Relaxed structures: Bi3Se4

In Bi3Se4, one Se atom in 16 (6-fold site) was replaced by Br or I. All runs used one cell of 28 atoms, in which the atoms and the lattice relaxed.

Bi3Se4 (R-3m), relaxed in r2SCAN+rVV10:
{"group": "R-3m", "cell": {"a": 4.32, "c": 37.888}, "sites": [["Bi", "3a", 0, 0, 0], ["Bi", "6c", 0, 0, 0.428], ["Se", "6c", 0, 0, 0.131], ["Se", "6c", 0, 0, 0.2906]]}

Br substituting for Se (6-fold site) in Bi3Se4 (R-3m), 1 in 16, relaxed in r2SCAN+D3(BJ):
{"group": "R3m", "cell": {"a": 8.721, "c": 37.554}, "sites": [["Bi", "3a", 0, 0, 0.0006], ["Bi", "3a", 0, 0, 0.4268], ["Bi", "3a", 0, 0, 0.5729], ["Bi", "9b", 0.0028, 0.5014, 0.5713], ["Bi", "9b", 0.01, 0.505, 0.9976], ["Bi", "9b", 0.1703, 0.3406, 0.7629], ["Br", "3a", 0, 0, 0.7115], ["Se", "3a", 0, 0, 0.1331], ["Se", "3a", 0, 0, 0.2912], ["Se", "3a", 0, 0, 0.8689], ["Se", "9b", 0.0001, 0.5001, 0.2907], ["Se", "9b", 0.0014, 0.5007, 0.1304], ["Se", "9b", 0.1669, 0.3337, 0.0424], ["Se", "9b", 0.1671, 0.3341, 0.2031]]}

Br substituting for Se (6-fold site) in Bi3Se4 (R-3m), 1 in 16, relaxed in rVV10:
{"group": "R3m", "cell": {"a": 8.865, "c": 37.784}, "sites": [["Bi", "3a", 0, 0, 0.0006], ["Bi", "3a", 0, 0, 0.429], ["Bi", "3a", 0, 0, 0.5709], ["Bi", "9b", 0.0025, 0.5012, 0.5694], ["Bi", "9b", 0.0095, 0.5047, 0.9977], ["Bi", "9b", 0.17, 0.3401, 0.7646], ["Br", "3a", 0, 0, 0.7125], ["Se", "3a", 0, 0, 0.1356], ["Se", "3a", 0, 0, 0.2904], ["Se", "3a", 0, 0, 0.866], ["Se", "9b", 0.0004, 0.5002, 0.2898], ["Se", "9b", 0.001, 0.5005, 0.1334], ["Se", "9b", 0.1668, 0.3336, 0.0434], ["Se", "9b", 0.1671, 0.3342, 0.2001]]}

Br substituting for Se (6-fold site) in Bi3Se4 (R-3m), 1 in 16, relaxed in r2SCAN+rVV10:
{"group": "R3m", "cell": {"a": 8.728, "c": 37.465}, "sites": [["Bi", "3a", 0, 0, 0.4273], ["Bi", "3a", 0, 0, 0.573], ["Bi", "3a", 0, 0, 0.9994], ["Bi", "9b", 0.0072, 0.5036, 0.5703], ["Bi", "9b", 0.1681, 0.3362, 0.7622], ["Bi", "9b", 0.1717, 0.3433, 0.3358], ["Br", "3a", 0, 0, 0.2885], ["Se", "3a", 0, 0, 0.1314], ["Se", "3a", 0, 0, 0.7089], ["Se", "3a", 0, 0, 0.8667], ["Se", "9b", 0.0004, 0.5002, 0.2908], ["Se", "9b", 0.0007, 0.5004, 0.1306], ["Se", "9b", 0.1668, 0.3335, 0.0428], ["Se", "9b", 0.1673, 0.3346, 0.2026]]}

Br substituting for Se (6-fold site) in Bi3Se4 (R-3m), 1 in 16, relaxed in HSE06+D3(BJ):
{"group": "R3m", "cell": {"a": 8.65, "c": 35.802}, "sites": [["Bi", "3a", 0, 0, 0.0005], ["Bi", "3a", 0, 0, 0.4285], ["Bi", "3a", 0, 0, 0.5714], ["Bi", "9b", 0.0028, 0.5014, 0.5703], ["Bi", "9b", 0.0097, 0.5049, 0.9976], ["Bi", "9b", 0.1701, 0.3403, 0.764], ["Br", "3a", 0, 0, 0.712], ["Se", "3a", 0, 0, 0.1356], ["Se", "3a", 0, 0, 0.29], ["Se", "3a", 0, 0, 0.8662], ["Se", "9b", 0.0002, 0.5001, 0.2897], ["Se", "9b", 0.0006, 0.5003, 0.1334], ["Se", "9b", 0.1668, 0.3336, 0.2003], ["Se", "9b", 0.1669, 0.3339, 0.0434]]}

I substituting for Se (6-fold site) in Bi3Se4 (R-3m), 1 in 16, relaxed in r2SCAN+D3(BJ):
{"group": "R3m", "cell": {"a": 8.74, "c": 37.786}, "sites": [["Bi", "3a", 0, 0, 0.4265], ["Bi", "3a", 0, 0, 0.5741], ["Bi", "3a", 0, 0, 0.9988], ["Bi", "9b", 0.0138, 0.5069, 0.5682], ["Bi", "9b", 0.1689, 0.3379, 0.7625], ["Bi", "9b", 0.1748, 0.3495, 0.3374], ["I", "3a", 0, 0, 0.2885], ["Se", "3a", 0, 0, 0.1317], ["Se", "3a", 0, 0, 0.7115], ["Se", "3a", 0, 0, 0.8634], ["Se", "9b", 0.0018, 0.5009, 0.7096], ["Se", "9b", 0.0028, 0.5014, 0.1299], ["Se", "9b", 0.1667, 0.3333, 0.6246], ["Se", "9b", 0.1694, 0.3388, 0.203]]}

I substituting for Se (6-fold site) in Bi3Se4 (R-3m), 1 in 16, relaxed in rVV10:
{"group": "R3m", "cell": {"a": 8.889, "c": 38.004}, "sites": [["Bi", "3a", 0, 0, 0.4286], ["Bi", "3a", 0, 0, 0.5716], ["Bi", "3a", 0, 0, 0.9988], ["Bi", "9b", 0.0135, 0.5067, 0.5668], ["Bi", "9b", 0.1689, 0.3379, 0.7644], ["Bi", "9b", 0.1746, 0.3492, 0.3372], ["I", "3a", 0, 0, 0.2875], ["Se", "3a", 0, 0, 0.1345], ["Se", "3a", 0, 0, 0.7122], ["Se", "3a", 0, 0, 0.8612], ["Se", "9b", 0.0012, 0.5006, 0.7104], ["Se", "9b", 0.0025, 0.5012, 0.1328], ["Se", "9b", 0.1668, 0.3335, 0.6235], ["Se", "9b", 0.1688, 0.3375, 0.2001]]}

I substituting for Se (6-fold site) in Bi3Se4 (R-3m), 1 in 16, relaxed in r2SCAN+rVV10:
{"group": "R3m", "cell": {"a": 8.746, "c": 37.709}, "sites": [["Bi", "3a", 0, 0, 0.4267], ["Bi", "3a", 0, 0, 0.5738], ["Bi", "3a", 0, 0, 0.9988], ["Bi", "9b", 0.0139, 0.5069, 0.5681], ["Bi", "9b", 0.169, 0.338, 0.7626], ["Bi", "9b", 0.1748, 0.3495, 0.3374], ["I", "3a", 0, 0, 0.2884], ["Se", "3a", 0, 0, 0.132], ["Se", "3a", 0, 0, 0.7117], ["Se", "3a", 0, 0, 0.8631], ["Se", "9b", 0.0001, 0.5, 0.2912], ["Se", "9b", 0.002, 0.501, 0.7097], ["Se", "9b", 0.0028, 0.5014, 0.1302], ["Se", "9b", 0.1693, 0.3386, 0.2027]]}

I substituting for Se (6-fold site) in Bi3Se4 (R-3m), 1 in 16, relaxed in HSE06+D3(BJ):
{"group": "R3m", "cell": {"a": 8.669, "c": 35.981}, "sites": [["Bi", "3a", 0, 0, 0.0014], ["Bi", "3a", 0, 0, 0.4279], ["Bi", "3a", 0, 0, 0.5721], ["Bi", "9b", 0.005, 0.5025, 0.5698], ["Bi", "9b", 0.0159, 0.508, 0.9958], ["Bi", "9b", 0.1735, 0.347, 0.7659], ["I", "3a", 0, 0, 0.712], ["Se", "3a", 0, 0, 0.139], ["Se", "3a", 0, 0, 0.2871], ["Se", "3a", 0, 0, 0.8655], ["Se", "9b", 0.0034, 0.5017, 0.1332], ["Se", "9b", 0.167, 0.334, 0.0433], ["Se", "9b", 0.1682, 0.3363, 0.623], ["Se", "9b", 0.1683, 0.3365, 0.2007]]}
